Relaxed structures: MoRh3Zn2

In MoRh3Zn2, every Rh atom was replaced by Ni, Cu or Au. Each began in the structure of MoRh3Zn2, and the atoms and the lattice relaxed within its symmetry.

MoRh3Zn2 (P4/mmm), relaxed in LDA (SIESTA):
{"group": "P4/mmm", "cell": {"a": 2.809, "c": 10.075}, "sites": [["Mo", "1a", 0, 0, 0], ["Rh", "1d", 0.5, 0.5, 0.5], ["Rh", "2h", 0.5, 0.5, 0.1765], ["Zn", "2g", 0, 0, 0.342]]}

MoNi3Zn2 (P4/mmm), relaxed in LDA (SIESTA):
{"group": "P4/mmm", "cell": {"a": 2.631, "c": 10.006}, "sites": [["Mo", "1a", 0, 0, 0], ["Ni", "1d", 0.5, 0.5, 0.5], ["Ni", "2h", 0.5, 0.5, 0.1789], ["Zn", "2g", 0, 0, 0.3407]]}

MoCu3Zn2 (P4/mmm), relaxed in PBEsol (our DFT code):
{"group": "P4/mmm", "cell": {"a": 2.632, "c": 10.924}, "sites": [["Cu", "1d", 0.5, 0.5, 0.5], ["Cu", "2h", 0.5, 0.5, 0.1784], ["Mo", "1a", 0, 0, 0], ["Zn", "2g", 0, 0, 0.3385]]}

MoCu3Zn2 (P4/mmm), relaxed in LDA (SIESTA):
{"group": "P4/mmm", "cell": {"a": 2.605, "c": 10.75}, "sites": [["Cu", "1d", 0.5, 0.5, 0.5], ["Cu", "2h", 0.5, 0.5, 0.1801], ["Mo", "1a", 0, 0, 0], ["Zn", "2g", 0, 0, 0.3397]]}

MoAu3Zn2 (P4/mmm), unstable to distortion according to a learned potential, relaxed in PBEsol (our DFT code):
{"group": "P4/mmm", "cell": {"a": 2.866, "c": 11.309}, "sites": [["Au", "1d", 0.5, 0.5, 0.5], ["Au", "2h", 0.5, 0.5, 0.1749], ["Mo", "1a", 0, 0, 0], ["Zn", "2g", 0, 0, 0.3366]]}

MoAu3Zn2 (P4/mmm), unstable to distortion according to a learned potential, relaxed in LDA (SIESTA):
{"group": "P4/mmm", "cell": {"a": 2.858, "c": 11.109}, "sites": [["Au", "1d", 0.5, 0.5, 0.5], ["Au", "2h", 0.5, 0.5, 0.1757], ["Mo", "1a", 0, 0, 0], ["Zn", "2g", 0, 0, 0.3369]]}

MoAu3Zn2 (P4/mmm), held on the lattice of MoRh3Zn2, relaxed in r2SCAN (our DFT code):
{"group": "P4/mmm", "cell": {"a": 2.847, "c": 10.153}, "sites": [["Au", "1d", 0.5, 0.5, 0.5], ["Au", "2h", 0.5, 0.5, 0.1818], ["Mo", "1a", 0, 0, 0], ["Zn", "2g", 0, 0, 0.3399]]}

MoAu3Zn2 (P4/mmm), held on the lattice of MoRh3Zn2, relaxed in PBEsol (our DFT code):
{"group": "P4/mmm", "cell": {"a": 2.824, "c": 10.186}, "sites": [["Au", "1d", 0.5, 0.5, 0.5], ["Au", "2h", 0.5, 0.5, 0.1807], ["Mo", "1a", 0, 0, 0], ["Zn", "2g", 0, 0, 0.3397]]}

MoAu3Zn2 (P4/mmm), held on the lattice of MoRh3Zn2, relaxed in LDA (SIESTA):
{"group": "P4/mmm", "cell": {"a": 2.81, "c": 10.074}, "sites": [["Au", "1d", 0.5, 0.5, 0.5], ["Au", "2h", 0.5, 0.5, 0.1809], ["Mo", "1a", 0, 0, 0], ["Zn", "2g", 0, 0, 0.34]]}
